Crystal record: RbK3Te2Br8I4 (Pm)

RbK3Te2Br8I4 was modelled from K2TeBr4I2 (C2/m) by replacing 25% of the K by Rb in an ordered pattern.

The geometry is from HSE06 (VASP, 450 eV cutoff) under symmetry constraints. Values from r2SCAN (VASP) follow a separate relaxation.

Computing times, on virtual CPUs of a shared AMD EPYC server
Method | k-points | One run
HSE06 (VASP) | 2×2×2 | 6.4 min on 16 CPUs
r2SCAN (VASP) | 3×3×2 | 6.5 min on 2 CPUs
MN15 (VASP) | 2×2×1 | 4.9 min on 6 CPUs
One run is the wall time to compute the 18-atom cell from scratch, at fixed geometry with those k-points, plus any analysis of its bands, orbitals and charges, which differs between methods. Semilocal runs correct the energies, forces and stresses of HSE06 (VASP) for a coarse k-mesh, and a single run's time leaves them out.

Spin-orbit coupling is left out of the properties listed below, though the crystal holds I and Te. The formation energy's elemental references include the Br2 molecule and the I2 molecule. The HSE06 k-mesh is coarse, which can put its gap about 0.05 eV off.

Property | Method and value
Band gap (eV) | HSE06 gives 2.55, r2SCAN gives 1.99
Formation energy (eV/atom) | HSE06 gives −1.057, r2SCAN gives −1.196
Volume per atom (Å³) | HSE06 gives 39.86, r2SCAN gives 38.36
Harmonic-mean electron mass (m_e) | r2SCAN gives 0.578

In HSE06 the gap is indirect; the valence edge is mainly I p and Br p; the conduction edge is mainly Te p and I p. MN15 typically makes a semiconductor's gap 1.1 eV too wide. The hybrid MN15 in the program VASP disagrees on the band gap, giving 3.93 eV. The machine-learned potential PET-OMAD-S+D3(BJ) disagrees on the volume per atom, giving 33.42 Å³.

At 0 K, the machine-learned potential PET-OMAD-S+D3(BJ) finds a vibration that is very soft or unstable.

The crystal is monoclinic (Pm). Its primitive cell in fractional coordinates:
a, b, c = 7.825, 8.075, 11.363 Å; α, β, γ = 87.89°, 90°, 90°
Rb 0 0.5254 0.2518
K 0.5 0.0429 0.7499
K 0 0.4647 0.7539
K 0.5 0.9582 0.2444
Br 0.745 0.2746 0.552
Br 0.2452 0.7664 0.0403
Br 0.2599 0.7375 0.454
Br 0.7573 0.2307 0.9532
Br 0.7401 0.7375 0.454
Br 0.2427 0.2307 0.9532
Br 0.255 0.2746 0.552
Br 0.7548 0.7664 0.0403
Te 0 0.9965 0.9969
Te 0.5 0.5051 0.5031
I 0 0.0674 0.2486
I 0.5 0.5909 0.7504
I 0 0.9172 0.748
I 0.5 0.4132 0.2542